Relaxed structures: VAl3

The amount of Ta in VAl3 was varied, by putting it in place of one V atom in cells of 36 and 20 atoms. In each cell the atoms and the lattice relaxed.

Ta substituting for V in VAl3 (I4/mmm), 11.1% Ta, relaxed in r2SCAN:
{"group": "I4/mmm", "cell": {"a": 11.266, "c": 8.276}, "sites": [["Al", "2b", 0, 0, 0.5], ["Al", "4d", 0, 0.5, 0.25], ["Al", "8h", 0.1694, 0.1694, 0], ["Al", "8j", 0, 0.3339, 0.5], ["Al", "16k", 0.1665, 0.3335, 0.25], ["Al", "16n", 0, 0.1677, 0.2521], ["Ta", "2a", 0, 0, 0], ["V", "8h", 0.1666, 0.1666, 0.5], ["V", "8i", 0, 0.3333, 0]]}

Ta substituting for V in VAl3 (I4/mmm), 11.1% Ta, relaxed in PBE:
{"group": "I4/mmm", "cell": {"a": 11.336, "c": 8.346}, "sites": [["Al", "2b", 0, 0, 0.5], ["Al", "4d", 0, 0.5, 0.25], ["Al", "8h", 0.1695, 0.1695, 0], ["Al", "8j", 0, 0.3339, 0.5], ["Al", "16k", 0.1665, 0.3335, 0.25], ["Al", "16n", 0, 0.1677, 0.2521], ["Ta", "2a", 0, 0, 0], ["V", "8h", 0.1666, 0.1666, 0.5], ["V", "8i", 0, 0.3334, 0]]}

Ta substituting for V in VAl3 (I4/mmm), 11.1% Ta, relaxed in r2SCAN+SOC:
{"group": "I4/mmm", "cell": {"a": 11.265, "c": 8.275}, "sites": [["Al", "2b", 0, 0, 0.5], ["Al", "4d", 0, 0.5, 0.25], ["Al", "8h", 0.1693, 0.1693, 0], ["Al", "8j", 0, 0.3339, 0.5], ["Al", "16k", 0.1665, 0.3335, 0.25], ["Al", "16n", 0, 0.1677, 0.2521], ["Ta", "2a", 0, 0, 0], ["V", "8h", 0.1666, 0.1666, 0.5], ["V", "8i", 0, 0.3333, 0]]}

Ta substituting for V in VAl3 (I4/mmm), 20% Ta, relaxed in r2SCAN:
{"group": "I4/m", "cell": {"a": 8.416, "c": 8.303}, "sites": [["Al", "2b", 0, 0, 0.5], ["Al", "4d", 0, 0.5, 0.25], ["Al", "8h", 0.1015, 0.6951, 0], ["Al", "16i", 0.1003, 0.2011, 0.2516], ["Ta", "2a", 0, 0, 0], ["V", "8h", 0.101, 0.6997, 0.5]]}

Ta substituting for V in VAl3 (I4/mmm), 20% Ta, relaxed in PBE:
{"group": "I4/m", "cell": {"a": 8.468, "c": 8.374}, "sites": [["Al", "2b", 0, 0, 0.5], ["Al", "4d", 0, 0.5, 0.25], ["Al", "8h", 0.1014, 0.695, 0], ["Al", "16i", 0.1003, 0.2011, 0.2517], ["Ta", "2a", 0, 0, 0], ["V", "8h", 0.101, 0.6997, 0.5]]}

Ta substituting for V in VAl3 (I4/mmm), 20% Ta, relaxed in r2SCAN+SOC:
{"group": "I4/m", "cell": {"a": 8.416, "c": 8.302}, "sites": [["Al", "2b", 0, 0, 0.5], ["Al", "4d", 0, 0.5, 0.25], ["Al", "8h", 0.1014, 0.6951, 0], ["Al", "16i", 0.1003, 0.2011, 0.2516], ["Ta", "2a", 0, 0, 0], ["V", "8h", 0.101, 0.6997, 0.5]]}
